Relaxed structures: GaAlPSb

In GaAlPSb, every Sb atom was replaced by N or Bi. Each began in the structure of GaAlPSb, and the atoms and the lattice relaxed within its symmetry.

GaAlPSb (Pmm2), relaxed in LDA (GPAW):
{"group": "Pmm2", "cell": {"a": 4.063, "b": 4.067, "c": 5.759}, "sites": [["Al", "1d", 0.5, 0.5, 0.5276], ["Ga", "1a", 0, 0, 0.9752], ["P", "1b", 0, 0.5, 0.7483], ["Sb", "1c", 0.5, 0, 0.2488]]}

GaAlPSb (Pmm2), relaxed in B3LYP (VASP):
{"group": "Pmm2", "cell": {"a": 4.145, "b": 4.158, "c": 5.908}, "sites": [["Al", "1d", 0.5, 0.5, 0.527], ["Ga", "1a", 0, 0, 0.9752], ["P", "1b", 0, 0.5, 0.7471], ["Sb", "1c", 0.5, 0, 0.2507]]}

GaAlPN (Pmm2), relaxed in LDA (GPAW):
{"group": "Pmm2", "cell": {"a": 3.469, "b": 3.522, "c": 4.889}, "sites": [["Al", "1d", 0.5, 0.5, 0.5549], ["Ga", "1a", 0, 0, 0.9543], ["N", "1b", 0, 0.5, 0.7356], ["P", "1c", 0.5, 0, 0.2551]]}

GaAlPBi (Pmm2), relaxed in LDA (GPAW):
{"group": "Pmm2", "cell": {"a": 4.111, "b": 4.124, "c": 5.877}, "sites": [["Al", "1d", 0.5, 0.5, 0.5347], ["Bi", "1c", 0.5, 0, 0.2493], ["Ga", "1a", 0, 0, 0.9679], ["P", "1b", 0, 0.5, 0.7482]]}

GaAlPBi (Pmm2), relaxed in B3LYP (VASP):
{"group": "Pmm2", "cell": {"a": 4.193, "b": 4.228, "c": 6.043}, "sites": [["Al", "1d", 0.5, 0.5, 0.5329], ["Bi", "1c", 0.5, 0, 0.2524], ["Ga", "1a", 0, 0, 0.9678], ["P", "1b", 0, 0.5, 0.7469]]}

GaAlPBi (Pmm2), held on the lattice of GaAlPSb, relaxed in LDA (GPAW):
{"group": "Pmm2", "cell": {"a": 4.063, "b": 4.067, "c": 5.759}, "sites": [["Al", "1d", 0.5, 0.5, 0.5357], ["Bi", "1c", 0.5, 0, 0.2493], ["Ga", "1a", 0, 0, 0.9672], ["P", "1b", 0, 0.5, 0.7478]]}
